Relaxed structures: SrCa3Ag6Ga2

In SrCa3Ag6Ga2, every Ga atom was replaced by Al, Ge or In. Each began in the structure of SrCa3Ag6Ga2, and the atoms and the lattice relaxed within its symmetry.

SrCa3Ag6Ga2 (R3m), relaxed in N12 (VASP):
{"group": "R3m", "cell": {"a": 5.756, "c": 27.312}, "sites": [["Ag", "9b", 0.1667, 0.3334, 0.5845], ["Ag", "9b", 0.1672, 0.3344, 0.0822], ["Ca", "3a", 0, 0, 0.3147], ["Ca", "3a", 0, 0, 0.6863], ["Ca", "3a", 0, 0, 0.812], ["Ga", "3a", 0, 0, 0], ["Ga", "3a", 0, 0, 0.4994], ["Sr", "3a", 0, 0, 0.1875]]}

SrCa3Ag6Ga2 (R3m), relaxed in optB88-vdW (SIESTA):
{"group": "R3m", "cell": {"a": 5.769, "c": 27.606}, "sites": [["Ag", "9b", 0.0011, 0.5006, 0.2514], ["Ag", "9b", 0.1668, 0.3335, 0.0819], ["Ca", "3a", 0, 0, 0.1882], ["Ca", "3a", 0, 0, 0.3133], ["Ca", "3a", 0, 0, 0.6856], ["Ga", "3a", 0, 0, 0], ["Ga", "3a", 0, 0, 0.5006], ["Sr", "3a", 0, 0, 0.8125]]}

SrCa3Ag6Al2 (R3m), relaxed in PBEsol (our DFT code):
{"group": "R3m", "cell": {"a": 5.766, "c": 26.684}, "sites": [["Ag", "9b", 0.0002, 0.5001, 0.7489], ["Ag", "9b", 0.0012, 0.5006, 0.2512], ["Al", "3a", 0, 0, 0], ["Al", "3a", 0, 0, 0.5005], ["Ca", "3a", 0, 0, 0.1878], ["Ca", "3a", 0, 0, 0.3136], ["Ca", "3a", 0, 0, 0.6855], ["Sr", "3a", 0, 0, 0.8123]]}

SrCa3Ag6Al2 (R3m), relaxed in N12 (VASP):
{"group": "R3m", "cell": {"a": 5.793, "c": 27.096}, "sites": [["Ag", "9b", 0.0002, 0.5001, 0.7489], ["Ag", "9b", 0.001, 0.5005, 0.2511], ["Al", "3a", 0, 0, 0], ["Al", "3a", 0, 0, 0.5006], ["Ca", "3a", 0, 0, 0.1878], ["Ca", "3a", 0, 0, 0.3138], ["Ca", "3a", 0, 0, 0.6852], ["Sr", "3a", 0, 0, 0.8123]]}

SrCa3Ag6Al2 (R3m), relaxed in r2SCAN+SOC (our DFT code):
{"group": "R3m", "cell": {"a": 5.82, "c": 27.013}, "sites": [["Ag", "9b", 0.1668, 0.3337, 0.5845], ["Ag", "9b", 0.1673, 0.3345, 0.0821], ["Al", "3a", 0, 0, 0.4993], ["Al", "3a", 0, 0, 0], ["Ca", "3a", 0, 0, 0.3151], ["Ca", "3a", 0, 0, 0.6861], ["Ca", "3a", 0, 0, 0.8121], ["Sr", "3a", 0, 0, 0.1877]]}

SrCa3Ag6Al2 (R3m), relaxed in HSE06 (our DFT code):
{"group": "R3m", "cell": {"a": 5.869, "c": 27.421}, "sites": [["Ag", "9b", 0.0006, 0.5003, 0.7489], ["Ag", "9b", 0.0011, 0.5005, 0.2512], ["Al", "3a", 0, 0, 0], ["Al", "3a", 0, 0, 0.5006], ["Ca", "3a", 0, 0, 0.1878], ["Ca", "3a", 0, 0, 0.314], ["Ca", "3a", 0, 0, 0.6849], ["Sr", "3a", 0, 0, 0.8124]]}

SrCa3Ag6Ge2 (R3m), relaxed in PBEsol (our DFT code) (doubtful: it relaxed to a cell whose proportions differ from the given one's by over 8%):
{"group": "R3m", "cell": {"a": 5.652, "c": 27.59}, "sites": [["Ag", "9b", 0.0011, 0.5006, 0.2514], ["Ag", "9b", 0.1667, 0.3335, 0.0818], ["Ca", "3a", 0, 0, 0.188], ["Ca", "3a", 0, 0, 0.3135], ["Ca", "3a", 0, 0, 0.6856], ["Ge", "3a", 0, 0, 0.5018], ["Ge", "3a", 0, 0, 0.9989], ["Sr", "3a", 0, 0, 0.8127]]}

SrCa3Ag6Ge2 (R3m), relaxed in N12 (VASP) (doubtful: it relaxed to a cell whose proportions differ from the given one's by over 8%):
{"group": "R3m", "cell": {"a": 5.692, "c": 27.81}, "sites": [["Ag", "9b", 0.0011, 0.5005, 0.2512], ["Ag", "9b", 0.1667, 0.3334, 0.082], ["Ca", "3a", 0, 0, 0.188], ["Ca", "3a", 0, 0, 0.3139], ["Ca", "3a", 0, 0, 0.6851], ["Ge", "3a", 0, 0, 0.5014], ["Ge", "3a", 0, 0, 0.999], ["Sr", "3a", 0, 0, 0.8129]]}

SrCa3Ag6Ge2 (R3m), relaxed in r2SCAN+SOC (our DFT code):
{"group": "R3m", "cell": {"a": 5.608, "c": 29.822}, "sites": [["Ag", "9b", 0.0005, 0.5002, 0.7459], ["Ag", "9b", 0.0007, 0.5003, 0.2523], ["Ca", "3a", 0, 0, 0.1905], ["Ca", "3a", 0, 0, 0.3137], ["Ca", "3a", 0, 0, 0.6865], ["Ge", "3a", 0, 0, 0.5133], ["Ge", "3a", 0, 0, 0.9905], ["Sr", "3a", 0, 0, 0.811]]}

SrCa3Ag6Ge2 (R3m), relaxed in HSE06 (our DFT code):
{"group": "R3m", "cell": {"a": 5.668, "c": 30.101}, "sites": [["Ag", "9b", 0.0006, 0.5003, 0.2522], ["Ag", "9b", 0.0007, 0.5003, 0.7461], ["Ca", "3a", 0, 0, 0.1899], ["Ca", "3a", 0, 0, 0.3139], ["Ca", "3a", 0, 0, 0.6866], ["Ge", "3a", 0, 0, 0.5142], ["Ge", "3a", 0, 0, 0.9895], ["Sr", "3a", 0, 0, 0.811]]}

SrCa3Ag6In2 (R3m), relaxed in PBEsol (our DFT code):
{"group": "R3m", "cell": {"a": 5.803, "c": 27.937}, "sites": [["Ag", "9b", 0.0003, 0.5002, 0.2509], ["Ag", "9b", 0.1673, 0.3346, 0.0824], ["Ca", "3a", 0, 0, 0.3144], ["Ca", "3a", 0, 0, 0.6869], ["Ca", "3a", 0, 0, 0.8106], ["In", "3a", 0, 0, 0.4995], ["In", "3a", 0, 0, 0], ["Sr", "3a", 0, 0, 0.1888]]}

SrCa3Ag6In2 (R3m), relaxed in N12 (VASP):
{"group": "R3m", "cell": {"a": 5.847, "c": 28.321}, "sites": [["Ag", "9b", 0.0011, 0.5006, 0.2509], ["Ag", "9b", 0.1668, 0.3337, 0.0825], ["Ca", "3a", 0, 0, 0.1894], ["Ca", "3a", 0, 0, 0.3135], ["Ca", "3a", 0, 0, 0.6852], ["In", "3a", 0, 0, 0.5005], ["In", "3a", 0, 0, 0], ["Sr", "3a", 0, 0, 0.8114]]}

SrCa3Ag6In2 (R3m), relaxed in r2SCAN+SOC (our DFT code):
{"group": "R3m", "cell": {"a": 5.859, "c": 28.356}, "sites": [["Ag", "9b", 0.0012, 0.5006, 0.251], ["Ag", "9b", 0.1668, 0.3337, 0.0824], ["Ca", "3a", 0, 0, 0.1896], ["Ca", "3a", 0, 0, 0.3135], ["Ca", "3a", 0, 0, 0.685], ["In", "3a", 0, 0, 0], ["In", "3a", 0, 0, 0.5006], ["Sr", "3a", 0, 0, 0.8112]]}

SrCa3Ag6In2 (R3m), relaxed in HSE06 (our DFT code):
{"group": "R3m", "cell": {"a": 5.915, "c": 28.757}, "sites": [["Ag", "9b", 0.0012, 0.5006, 0.251], ["Ag", "9b", 0.1667, 0.3335, 0.0824], ["Ca", "3a", 0, 0, 0.1892], ["Ca", "3a", 0, 0, 0.3136], ["Ca", "3a", 0, 0, 0.6849], ["In", "3a", 0, 0, 0.5007], ["In", "3a", 0, 0, 0], ["Sr", "3a", 0, 0, 0.8114]]}

SrCa3Ag6In2 (R3m), relaxed in optB88-vdW (SIESTA):
{"group": "R3m", "cell": {"a": 5.842, "c": 28.599}, "sites": [["Ag", "9b", 0.0006, 0.5003, 0.251], ["Ag", "9b", 0.1673, 0.3345, 0.0823], ["Ca", "3a", 0, 0, 0.3144], ["Ca", "3a", 0, 0, 0.687], ["Ca", "3a", 0, 0, 0.8103], ["In", "3a", 0, 0, 0.4994], ["In", "3a", 0, 0, 0], ["Sr", "3a", 0, 0, 0.1889]]}
